Relaxed structures: Zn2SSe

In Zn2SSe at 3 GPa, every Zn atom was replaced by Mg or Cd. Each began in the structure of Zn2SSe, and the atoms and the lattice relaxed at 3 GPa within its symmetry.

Mg2SSe (R3m), at 3 GPa, relaxed in PBE (VASP):
{"group": "R3m", "cell": {"a": 4.054, "c": 19.904}, "sites": [["Mg", "3a", 0, 0, 0.004], ["Mg", "3a", 0, 0, 0.4962], ["S", "3a", 0, 0, 0.1258], ["Se", "3a", 0, 0, 0.624]]}

Cd2SSe (R3m), at 3 GPa, relaxed in PBE (VASP):
{"group": "R3m", "cell": {"a": 4.21, "c": 20.673}, "sites": [["Cd", "3a", 0, 0, 0.0038], ["Cd", "3a", 0, 0, 0.4964], ["S", "3a", 0, 0, 0.1259], ["Se", "3a", 0, 0, 0.6239]]}
